Relaxed structures: YSc2InN4

In YSc2InN4, one N atom in 16 (next to 1 In, 4 Sc and 1 Y) was replaced by C, O or S. All runs used one cell of 32 atoms, in which the atoms and the lattice relaxed.

C substituting for N (next to 1 In, 4 Sc and 1 Y) in YSc2InN4 (I4/mmm), 1 in 16, spin-polarized, relaxed in PBEsol (VASP):
{"group": "I4mm", "cell": {"a": 6.587, "c": 18.405}, "sites": [["C", "2a", 0, 0, 0.1265], ["In", "2a", 0, 0, 0.2496], ["In", "2a", 0, 0, 0.7504], ["In", "4b", 0, 0.5, 0.0003], ["N", "2a", 0, 0, 0.3735], ["N", "2a", 0, 0, 0.6244], ["N", "2a", 0, 0, 0.876], ["N", "4b", 0, 0.5, 0.1251], ["N", "4b", 0, 0.5, 0.375], ["N", "8c", 0.2472, 0.2472, 0.7514], ["N", "8c", 0.2493, 0.2493, 0.4996], ["Sc", "8c", 0.2483, 0.2483, 0.6246], ["Sc", "8c", 0.2495, 0.2495, 0.8746], ["Y", "2a", 0, 0, 0.4988], ["Y", "2a", 0, 0, 0.9994], ["Y", "4b", 0, 0.5, 0.2499]]}

O substituting for N (next to 1 In, 4 Sc and 1 Y) in YSc2InN4 (I4/mmm), 1 in 16, relaxed in PBEsol (VASP):
{"group": "I4mm", "cell": {"a": 6.555, "c": 18.43}, "sites": [["In", "2a", 0, 0, 0.2547], ["In", "2a", 0, 0, 0.7508], ["In", "4b", 0, 0.5, 0.4996], ["N", "2a", 0, 0, 0.3759], ["N", "2a", 0, 0, 0.6258], ["N", "2a", 0, 0, 0.8745], ["N", "4b", 0, 0.5, 0.1242], ["N", "4b", 0, 0.5, 0.3751], ["N", "8c", 0.2478, 0.2478, 0.2482], ["N", "8c", 0.2494, 0.2494, 0.0012], ["O", "2a", 0, 0, 0.1243], ["Sc", "8c", 0.2457, 0.2457, 0.6248], ["Sc", "8c", 0.2499, 0.2499, 0.8754], ["Y", "2a", 0, 0, 0.4993], ["Y", "2a", 0, 0, 0.9992], ["Y", "4b", 0, 0.5, 0.2498]]}

S substituting for N (next to 1 In, 4 Sc and 1 Y) in YSc2InN4 (I4/mmm), 1 in 16, relaxed in PBEsol (VASP):
{"group": "I4mm", "cell": {"a": 6.61, "c": 18.689}, "sites": [["In", "2a", 0, 0, 0.2625], ["In", "2a", 0, 0, 0.7534], ["In", "4b", 0, 0.5, 0.4991], ["N", "2a", 0, 0, 0.3771], ["N", "2a", 0, 0, 0.6243], ["N", "2a", 0, 0, 0.8744], ["N", "4b", 0, 0.5, 0.124], ["N", "4b", 0, 0.5, 0.3748], ["N", "8c", 0.2487, 0.2487, 0.7519], ["N", "8c", 0.2498, 0.2498, 0.5012], ["S", "2a", 0, 0, 0.1303], ["Sc", "8c", 0.2355, 0.2355, 0.6224], ["Sc", "8c", 0.2489, 0.2489, 0.8734], ["Y", "2a", 0, 0, 0.4962], ["Y", "2a", 0, 0, 0.993], ["Y", "4b", 0, 0.5, 0.2488]]}
